Relaxed structures: MgPd5Al4

Films of MgPd5Al4 were cut with (110) or (101) faces. Each has the bulk's composition, and bare surfaces. Indices refer to the conventional cell of the ordered crystal (P4/mmm). On the cubic axes of the simpler crystal in which Mg and Al aren't told apart, (110) is of the type {110} and (101) is of the type {510}. The in-plane lattice was held at the bulk's, and all atoms relaxed.

MgPd5Al4 (P4/mmm), relaxed in PBEsol:
{"group": "P4/mmm", "cell": {"a": 3.037, "c": 15.631}, "sites": [["Al", "2g", 0, 0, 0.2057], ["Al", "2g", 0, 0, 0.4022], ["Mg", "1a", 0, 0, 0], ["Pd", "1d", 0.5, 0.5, 0.5], ["Pd", "2h", 0.5, 0.5, 0.1146], ["Pd", "2h", 0.5, 0.5, 0.3058]]}

The (110) surface of MgPd5Al4 (P4/mmm), 8.6 Å film, relaxed in r2SCAN:
40
Lattice="15.652 0 0 0 4.3108 0 0 0 19.4416" pbc="T T F"
Mg 0 2.155 6.387
Al 6.313 2.155 6.44
Al 9.339 2.155 6.44
Al 3.263 2.155 6.486
Al 12.389 2.155 6.486
Pd 1.904 0 6.602
Pd 4.845 0 6.604
Pd 7.826 0 6.558
Pd 10.807 0 6.604
Pd 13.748 0 6.602
Mg 0 0 8.575
Al 3.234 0 8.646
Al 6.321 0 8.604
Al 9.331 0 8.604
Al 12.418 0 8.646
Pd 1.752 2.155 8.681
Pd 4.803 2.155 8.711
Pd 7.826 2.155 8.702
Pd 10.849 2.155 8.711
Pd 13.9 2.155 8.681
Pd 4.803 0 10.731
Pd 7.826 0 10.74
Pd 10.849 0 10.731
Pd 1.752 0 10.76
Pd 13.9 0 10.76
Al 3.234 2.155 10.796
Al 6.321 2.155 10.837
Al 9.331 2.155 10.837
Al 12.418 2.155 10.796
Mg 0 2.155 10.867
Pd 1.904 2.155 12.84
Pd 4.845 2.155 12.837
Pd 10.807 2.155 12.837
Pd 13.748 2.155 12.84
Pd 7.826 2.155 12.884
Al 3.263 0 12.956
Al 6.313 0 13.002
Al 9.339 0 13.002
Al 12.389 0 12.956
Mg 0 0 13.055

The (110) surface of MgPd5Al4 (P4/mmm), 8.6 Å film, relaxed in PBEsol:
40
Lattice="15.6309 0 0 0 4.2947 0 0 0 19.4416" pbc="T T F"
Mg 0 2.147 6.399
Al 6.309 2.147 6.428
Al 9.322 2.147 6.428
Al 3.265 2.147 6.482
Al 12.366 2.147 6.482
Pd 1.908 0 6.623
Pd 4.84 0 6.617
Pd 7.815 0 6.568
Pd 10.791 0 6.617
Pd 13.723 0 6.623
Mg 0 0 8.586
Al 6.318 0 8.613
Al 9.313 0 8.613
Al 3.24 0 8.657
Al 12.391 0 8.657
Pd 1.763 2.147 8.684
Pd 4.806 2.147 8.709
Pd 7.815 2.147 8.698
Pd 10.825 2.147 8.709
Pd 13.868 2.147 8.684
Pd 4.806 0 10.733
Pd 7.815 0 10.743
Pd 10.825 0 10.733
Pd 1.763 0 10.758
Pd 13.868 0 10.758
Al 3.24 2.147 10.784
Al 6.318 2.147 10.828
Al 9.313 2.147 10.828
Al 12.391 2.147 10.784
Mg 0 2.147 10.856
Pd 1.908 2.147 12.818
Pd 4.84 2.147 12.825
Pd 10.791 2.147 12.825
Pd 13.723 2.147 12.818
Pd 7.815 2.147 12.874
Mg 0 0 13.042
Al 3.265 0 12.96
Al 6.309 0 13.014
Al 9.322 0 13.014
Al 12.366 0 12.96

The (101) surface of MgPd5Al4 (P4/mmm), 8.9 Å film, relaxed in r2SCAN:
30
Lattice="15.9461 0 0 0 3.0482 0 0 0 21.3597" pbc="T T F"
Al 8.982 0 6.577
Pd 1.604 1.524 6.718
Al 12.211 0 7.231
Pd 4.448 1.524 7.27
Mg 15.505 0 7.58
Pd 7.337 1.524 7.691
Pd 10.373 1.524 8.114
Al 2.687 0 8.34
Pd 13.483 1.524 8.745
Al 5.575 0 8.899
Al 8.555 0 9.412
Pd 0.903 1.524 9.59
Al 11.656 0 10.008
Pd 3.816 1.524 10.26
Mg 14.787 0 10.68
Pd 6.814 1.524 10.68
Pd 9.811 1.524 11.099
Al 1.972 0 11.352
Pd 12.724 1.524 11.77
Al 5.073 0 11.948
Al 8.053 0 12.461
Pd 0.144 1.524 12.615
Al 10.941 0 13.02
Pd 3.255 1.524 13.245
Pd 6.291 1.524 13.668
Mg 14.069 0 13.78
Al 1.416 0 14.128
Pd 9.18 1.524 14.089
Pd 12.024 1.524 14.642
Al 4.645 0 14.783

The (101) surface of MgPd5Al4 (P4/mmm), 8.9 Å film, relaxed in PBEsol:
30
Lattice="15.9232 0 0 0 3.0368 0 0 0 21.3597" pbc="T T F"
Al 8.974 0 6.567
Pd 1.601 1.518 6.751
Al 12.181 0 7.219
Pd 4.441 1.518 7.276
Mg 15.466 0 7.595
Pd 7.327 1.518 7.695
Pd 10.344 1.518 8.137
Al 2.694 0 8.35
Pd 13.431 1.518 8.767
Al 5.577 0 8.89
Al 8.539 0 9.412
Pd 0.917 1.518 9.598
Al 11.623 0 10.007
Pd 3.83 1.518 10.256
Mg 14.766 0 10.68
Pd 6.804 1.518 10.68
Pd 9.779 1.518 11.104
Al 1.985 0 11.353
Pd 12.691 1.518 11.762
Al 5.069 0 11.948
Al 8.031 0 12.47
Pd 0.177 1.518 12.593
Al 10.914 0 13.01
Pd 3.264 1.518 13.223
Pd 6.281 1.518 13.665
Mg 14.065 0 13.765
Al 1.427 0 14.141
Pd 9.167 1.518 14.084
Pd 12.007 1.518 14.609
Al 4.634 0 14.793
